Relaxed structures: In5P4As

Biaxial strain was applied to In5P4As in the (001) plane. Positive strain is tensile. The atoms and the rest of the lattice relaxed, so that the only stress is the imposed one.

In5P4As (I-4m2), relaxed in PBE+D4 (CP2K):
{"group": "I-4m2", "cell": {"a": 4.213, "c": 29.717}, "sites": [["As", "2c", 0, 0.5, 0.25], ["In", "2b", 0, 0, 0.5], ["In", "4e", 0, 0, 0.0985], ["In", "4e", 0, 0, 0.3028], ["P", "4f", 0, 0.5, 0.0493], ["P", "4f", 0, 0.5, 0.6478]]}

In5P4As (I-4m2), -1.5% biaxial strain in the (001) plane, relaxed in PBE (VASP):
{"group": "I-4m2", "cell": {"a": 4.185, "c": 30.445}, "sites": [["As", "2c", 0, 0.5, 0.25], ["In", "2b", 0, 0, 0.5], ["In", "4e", 0, 0, 0.0985], ["In", "4e", 0, 0, 0.3028], ["P", "4f", 0, 0.5, 0.0492], ["P", "4f", 0, 0.5, 0.6478]]}

In5P4As (I-4m2), -1.5% biaxial strain in the (001) plane, relaxed in r2SCAN (VASP):
{"group": "I-4m2", "cell": {"a": 4.143, "c": 30.172}, "sites": [["As", "2c", 0, 0.5, 0.25], ["In", "2b", 0, 0, 0.5], ["In", "4e", 0, 0, 0.0986], ["In", "4e", 0, 0, 0.3026], ["P", "4f", 0, 0.5, 0.0493], ["P", "4f", 0, 0.5, 0.648]]}

In5P4As (I-4m2), -1.5% biaxial strain in the (001) plane, relaxed in PBE+D4 (CP2K):
{"group": "I-4m2", "cell": {"a": 4.15, "c": 30.215}, "sites": [["As", "2c", 0, 0.5, 0.25], ["In", "2b", 0, 0, 0.5], ["In", "4e", 0, 0, 0.0986], ["In", "4e", 0, 0, 0.3027], ["P", "4f", 0, 0.5, 0.0493], ["P", "4f", 0, 0.5, 0.6479]]}

In5P4As (I-4m2), -0.75% biaxial strain in the (001) plane, relaxed in PBE (VASP):
{"group": "I-4m2", "cell": {"a": 4.217, "c": 30.211}, "sites": [["As", "2c", 0, 0.5, 0.25], ["In", "2b", 0, 0, 0.5], ["In", "4e", 0, 0, 0.0985], ["In", "4e", 0, 0, 0.3029], ["P", "4f", 0, 0.5, 0.0492], ["P", "4f", 0, 0.5, 0.6478]]}

In5P4As (I-4m2), -0.75% biaxial strain in the (001) plane, relaxed in r2SCAN (VASP):
{"group": "I-4m2", "cell": {"a": 4.174, "c": 29.933}, "sites": [["As", "2c", 0, 0.5, 0.25], ["In", "2b", 0, 0, 0.5], ["In", "4e", 0, 0, 0.0986], ["In", "4e", 0, 0, 0.3026], ["P", "4f", 0, 0.5, 0.0493], ["P", "4f", 0, 0.5, 0.648]]}

In5P4As (I-4m2), -0.75% biaxial strain in the (001) plane, relaxed in PBE+D4 (CP2K):
{"group": "I-4m2", "cell": {"a": 4.182, "c": 29.968}, "sites": [["As", "2c", 0, 0.5, 0.25], ["In", "2b", 0, 0, 0.5], ["In", "4e", 0, 0, 0.0985], ["In", "4e", 0, 0, 0.3028], ["P", "4f", 0, 0.5, 0.0493], ["P", "4f", 0, 0.5, 0.6479]]}

In5P4As (I-4m2), +0.75% biaxial strain in the (001) plane, relaxed in PBE (VASP):
{"group": "I-4m2", "cell": {"a": 4.281, "c": 29.738}, "sites": [["As", "2c", 0, 0.5, 0.25], ["In", "2b", 0, 0, 0.5], ["In", "4e", 0, 0, 0.0984], ["In", "4e", 0, 0, 0.3029], ["P", "4f", 0, 0.5, 0.0492], ["P", "4f", 0, 0.5, 0.6477]]}

In5P4As (I-4m2), +0.75% biaxial strain in the (001) plane, relaxed in r2SCAN (VASP):
{"group": "I-4m2", "cell": {"a": 4.237, "c": 29.448}, "sites": [["As", "2c", 0, 0.5, 0.25], ["In", "2b", 0, 0, 0.5], ["In", "4e", 0, 0, 0.0985], ["In", "4e", 0, 0, 0.3027], ["P", "4f", 0, 0.5, 0.0493], ["P", "4f", 0, 0.5, 0.6479]]}

In5P4As (I-4m2), +0.75% biaxial strain in the (001) plane, relaxed in PBE+D4 (CP2K):
{"group": "I-4m2", "cell": {"a": 4.245, "c": 29.462}, "sites": [["As", "2c", 0, 0.5, 0.25], ["In", "2b", 0, 0, 0.5], ["In", "4e", 0, 0, 0.0985], ["In", "4e", 0, 0, 0.3029], ["P", "4f", 0, 0.5, 0.0492], ["P", "4f", 0, 0.5, 0.6478]]}

In5P4As (I-4m2), +1.5% biaxial strain in the (001) plane, relaxed in PBE (VASP):
{"group": "I-4m2", "cell": {"a": 4.313, "c": 29.498}, "sites": [["As", "2c", 0, 0.5, 0.25], ["In", "2b", 0, 0, 0.5], ["In", "4e", 0, 0, 0.0984], ["In", "4e", 0, 0, 0.3029], ["P", "4f", 0, 0.5, 0.0492], ["P", "4f", 0, 0.5, 0.6477]]}

In5P4As (I-4m2), +1.5% biaxial strain in the (001) plane, relaxed in r2SCAN (VASP):
{"group": "I-4m2", "cell": {"a": 4.269, "c": 29.201}, "sites": [["As", "2c", 0, 0.5, 0.25], ["In", "2b", 0, 0, 0.5], ["In", "4e", 0, 0, 0.0985], ["In", "4e", 0, 0, 0.3027], ["P", "4f", 0, 0.5, 0.0493], ["P", "4f", 0, 0.5, 0.6479]]}

In5P4As (I-4m2), +1.5% biaxial strain in the (001) plane, relaxed in PBE+D4 (CP2K):
{"group": "I-4m2", "cell": {"a": 4.276, "c": 29.204}, "sites": [["As", "2c", 0, 0.5, 0.25], ["In", "2b", 0, 0, 0.5], ["In", "4e", 0, 0, 0.0984], ["In", "4e", 0, 0, 0.3029], ["P", "4f", 0, 0.5, 0.0492], ["P", "4f", 0, 0.5, 0.6477]]}

In5P4As (I-4m2), +1.5% biaxial strain in the (001) plane, other dimensions held, relaxed in PBE (VASP):
{"group": "I-4m2", "cell": {"a": 4.313, "c": 29.976}, "sites": [["As", "2c", 0, 0.5, 0.25], ["In", "2b", 0, 0, 0.5], ["In", "4e", 0, 0, 0.0984], ["In", "4e", 0, 0, 0.3029], ["P", "4f", 0, 0.5, 0.0492], ["P", "4f", 0, 0.5, 0.6477]]}

In5P4As (I-4m2), +1.5% biaxial strain in the (001) plane, other dimensions held, relaxed in r2SCAN (VASP):
{"group": "I-4m2", "cell": {"a": 4.269, "c": 29.692}, "sites": [["As", "2c", 0, 0.5, 0.25], ["In", "2b", 0, 0, 0.5], ["In", "4e", 0, 0, 0.0985], ["In", "4e", 0, 0, 0.3027], ["P", "4f", 0, 0.5, 0.0493], ["P", "4f", 0, 0.5, 0.6479]]}

In5P4As (I-4m2), +1.5% biaxial strain in the (001) plane, other dimensions held, relaxed in PBE+D4 (CP2K):
{"group": "I-4m2", "cell": {"a": 4.276, "c": 29.718}, "sites": [["As", "2c", 0, 0.5, 0.25], ["In", "2b", 0, 0, 0.5], ["In", "4e", 0, 0, 0.0985], ["In", "4e", 0, 0, 0.3028], ["P", "4f", 0, 0.5, 0.0492], ["P", "4f", 0, 0.5, 0.6478]]}
